Relaxed structures: WSiC2

One point defect at a time was put into strained WSiC2: C-on-W antisite (site 2 of 2); Si-on-W antisite (site 2 of 2). The perfect cell has 32 atoms. Its lattice was held, and the atoms relaxed.

WSiC2 (P3m1), under -0.5% of biaxial strain in the (0001) plane (on the ordered crystal's own axes), relaxed in PBEsol (VASP):
{"group": "P3m1", "cell": {"a": 3.077, "c": 11.123}, "sites": [["C", "1a", 0, 0, 0.269], ["C", "1b", "1/3", "2/3", 0.4967], ["C", "1b", "1/3", "2/3", 0.9925], ["C", "1c", "2/3", "1/3", 0.7222], ["Si", "1b", "1/3", "2/3", 0.3237], ["Si", "1c", "2/3", "1/3", 0.5512], ["W", "1a", 0, 0, 0.0803], ["W", "1b", "1/3", "2/3", 0.8123]]}

A neutral C-on-W antisite (site 2 of 2) in WSiC2 (P3m1), under -0.5% of biaxial strain in the (0001) plane (on the ordered crystal's own axes), 32-atom cell, relaxed in PBEsol (VASP):
{"group": "P3m1", "cell": {"a": 6.153, "c": 11.123}, "sites": [["C", "1a", 0, 0, 0.0586], ["C", "1a", 0, 0, 0.2067], ["C", "1a", 0, 0, 0.4992], ["C", "1b", "1/3", "2/3", 0.7346], ["C", "1c", "2/3", "1/3", 0.2724], ["C", "3d", 0.0026, 0.5013, 0.4953], ["C", "3d", 0.1379, 0.2759, 0.2565], ["C", "3d", 0.3325, 0.1663, 0.7336], ["C", "3d", 0.5059, 0.0118, 0.0118], ["Si", "1a", 0, 0, 0.6779], ["Si", "1c", "2/3", "1/3", 0.4434], ["Si", "3d", 0, 0.5, 0.6762], ["Si", "3d", 0.1638, 0.3276, 0.4371], ["W", "1b", "1/3", "2/3", 0.9251], ["W", "3d", 0.0154, 0.5077, 0.1889], ["W", "3d", 0.3052, 0.1526, 0.9306]]}

A neutral Si-on-W antisite (site 2 of 2) in WSiC2 (P3m1), under -0.5% of biaxial strain in the (0001) plane (on the ordered crystal's own axes), 32-atom cell, relaxed in PBEsol (VASP):
{"group": "P3m1", "cell": {"a": 6.153, "c": 11.123}, "sites": [["C", "1a", 0, 0, 0.0363], ["C", "1a", 0, 0, 0.4993], ["C", "1b", "1/3", "2/3", 0.7335], ["C", "1c", "2/3", "1/3", 0.2823], ["C", "3d", 0.0023, 0.5012, 0.5016], ["C", "3d", 0.1633, 0.3265, 0.2688], ["C", "3d", 0.3323, 0.1662, 0.7315], ["C", "3d", 0.5051, 0.0103, 0.0048], ["Si", "1a", 0, 0, 0.202], ["Si", "1a", 0, 0, 0.6764], ["Si", "1c", "2/3", "1/3", 0.4511], ["Si", "3d", 0.0003, 0.5001, 0.6764], ["Si", "3d", 0.1664, 0.3329, 0.4437], ["W", "1b", "1/3", "2/3", 0.9226], ["W", "3d", 0.3115, 0.1557, 0.9235], ["W", "3d", 0.5036, 0.0071, 0.1847]]}
